Relaxed structures: MgZn5O6

One point defect at a time was put into MgZn5O6: Mg-on-Zn antisite (site 1 of 5); Mg interstitial; Cu interstitial. The perfect cell has 36 atoms. Its lattice was held, and the atoms relaxed.

A neutral Mg interstitial in MgZn5O6 (P3m1), 36-atom cell, relaxed in PBEsol (VASP):
{"group": "P3", "cell": {"a": 5.623, "c": 15.591}, "sites": [["Mg", "1a", 0, 0, 0.1357], ["Mg", "3d", 0.3315, 0.0001, 0.8339], ["O", "3d", 0.0001, 0.664, 0.8724], ["O", "3d", 0.0004, 0.3332, 0.7084], ["O", "3d", 0.0107, 0.3474, 0.3743], ["O", "3d", 0.3148, 0.0017, 0.0415], ["O", "3d", 0.3214, 0.2011, 0.2109], ["O", "3d", 0.3328, 0.3306, 0.5407], ["Zn", "3d", 0.0011, 0.6484, 0.9971], ["Zn", "3d", 0.0028, 0.3369, 0.4999], ["Zn", "3d", 0.0512, 0.4831, 0.1719], ["Zn", "3d", 0.3272, 0.3171, 0.3323], ["Zn", "3d", 0.3337, 0.3332, 0.6662]]}

A neutral Cu interstitial in MgZn5O6 (P3m1), 36-atom cell, relaxed in PBEsol (VASP):
37
Lattice="2.8116 0 -4.8699 2.8116 0 4.8699 0 -15.5911 0" pbc="T T T"
O 2.807 -10.853 -4.853
Mg 2.832 -12.797 -4.778
Zn 3.529 -5.377 -3.353
O 3.542 -3.356 -3.353
O 3.711 -13.456 -3.182
Zn 3.708 -15.418 -3.127
Zn 2.758 -7.943 -1.677
O 2.7 -5.952 -1.73
Zn 2.83 -2.535 -1.729
Mg 2.881 -12.797 -1.56
O 2.829 -10.853 -1.618
O 1.02 -13.346 -1.48
O 2.873 -0.56 -1.507
Zn 1.13 -15.237 -1.289
Zn 3.766 -5.377 -0.244
O 3.76 -3.356 -0.232
Zn 3.872 -15.418 0.025
O 3.823 -13.456 -0.001
O 3.695 -8.37 -0.017
Zn 5.523 -2.535 -0.037
Zn 3.719 -10.348 0.064
O 0.07 -0.56 0.111
Zn 2.622 -3.532 1.295
O 2.738 -5.663 1.496
O 2.809 -11.107 1.619
Zn 1.008 -10.348 1.629
O 0.949 -8.37 1.568
Zn 2.783 -7.709 1.573
O 2.881 -15.511 1.743
Mg 2.846 -13.124 1.682
Cu 3.238 -1.587 2.362
O 3.686 -8.428 3.138
Zn 3.723 -10.408 3.201
Zn 3.721 -5.25 3.198
O 3.704 -3.208 3.169
O 2.775 -5.952 4.72
Zn 2.792 -7.943 4.797
